Relaxed structures: GeSi7

In GeSi7, every Ge atom was replaced by C or Sn. Each began in the structure of GeSi7, and the atoms and the lattice relaxed within its symmetry.

CSi7 (R3m), relaxed in PBE (VASP):
{"group": "R3m", "cell": {"a": 3.688, "c": 36.51}, "sites": [["C", "3a", 0, 0, 0.936], ["Si", "3a", 0, 0, 0.1278], ["Si", "3a", 0, 0, 0.1923], ["Si", "3a", 0, 0, 0.3728], ["Si", "3a", 0, 0, 0.4374], ["Si", "3a", 0, 0, 0.6179], ["Si", "3a", 0, 0, 0.6824], ["Si", "3a", 0, 0, 0.8834]]}

SnSi7 (R3m), held on the lattice of GeSi7, relaxed in PBE (VASP):
{"group": "R3m", "cell": {"a": 3.889, "c": 38.101}, "sites": [["Si", "3a", 0, 0, 0.1232], ["Si", "3a", 0, 0, 0.1842], ["Si", "3a", 0, 0, 0.3767], ["Si", "3a", 0, 0, 0.4377], ["Si", "3a", 0, 0, 0.6308], ["Si", "3a", 0, 0, 0.6912], ["Si", "3a", 0, 0, 0.8696], ["Sn", "3a", 0, 0, 0.9365]]}
